VSn2S3Te2Se (Cm)

This crystal was modelled from TaSn2S3Se3 (Cm; itself made from SnSe2 by substitution) by replacing 66.7% of the Se by Te in an ordered pattern, then replacing Ta by V.

Structure relaxed by rev-vdW-DF2 in the program VASP. Also run on that structure: r2SCAN+rVV10 (VASP) and MS0 (VASP).

Computing times, on virtual CPUs of a shared Intel Xeon server
Method | k-points | One run
rev-vdW-DF2 (VASP) | 8×8×4 | not given
r2SCAN+rVV10 (VASP) | 8×8×4 | not given
MS0 (VASP) | 8×8×4 | not given
PBEsol+DMFT (w2dynamics) | 10×10×4 | 20 min on 8 CPUs
One run is the wall time to compute the 9-atom cell from scratch, at fixed geometry with those k-points, plus any analysis of its bands, orbitals and charges, which differs between methods. DMFT's k-points and times are for primitive cells, which can have fewer atoms, and one run covers its bands and all the iterations of its loop.

In a related crystal, the density of states at E_F still moved on a denser k-mesh. The formation energy's elemental references include the S8 molecule. MS0 is the first meta-GGA “made simple”. The density of states is a broadened average over interpolated bands, and can be 20% or more from the value at the Fermi level itself. The spins were started parallel, and another order may lie lower.

Property | rev-vdW-DF2 | r2SCAN+rVV10 | MS0
Formation energy (eV/atom) | −0.405 | n/a | n/a
Spin moment per atom (μB) | 0.11 | 0.13 | 0.14
Volume per atom (Å³) | 25.19 | n/a | n/a
Density of states at E_F (states/eV per atom) | 0.43 | 0.29 | 0.24

It has no band gap in rev-vdW-DF2, and the states at the Fermi level are mainly V d and Te p. Dynamical mean-field theory (PBEsol+DMFT in w2dynamics; U = 4.9 eV and J = 0.64 eV on V d; a static U of 3 eV on S p and 3 eV on Se p and 2 eV on Te p) describes the paramagnet at 600 K. Such results depend on U and J, and some true Mott insulators stay metals. The paramagnet is a metal whose quasiparticles are damped, so its mass enhancement is rough. It has a mass enhancement of 2.3 and unscreened d moments of up to 1.3 μB.

The crystal is monoclinic (Cm). Its primitive cell in POSCAR format:
VSn2S3Te2Se
1.0
0 -3.5413 0
-6.9857 1.7706 -0.0639
2.5467 0 -9.1405
S Te Se Sn V
3 2 1 2 1
Direct
0.8121 0.6242 0.8369
0.4727 0.9455 0.1861
0.8542 0.7084 0.5122
0.2147 0.4294 0.111
0.1329 0.2657 0.5665
0.5181 0.0362 0.7892
0.9914 0.9828 0.9978
0.6647 0.3294 0.3318
0.3392 0.6784 0.6685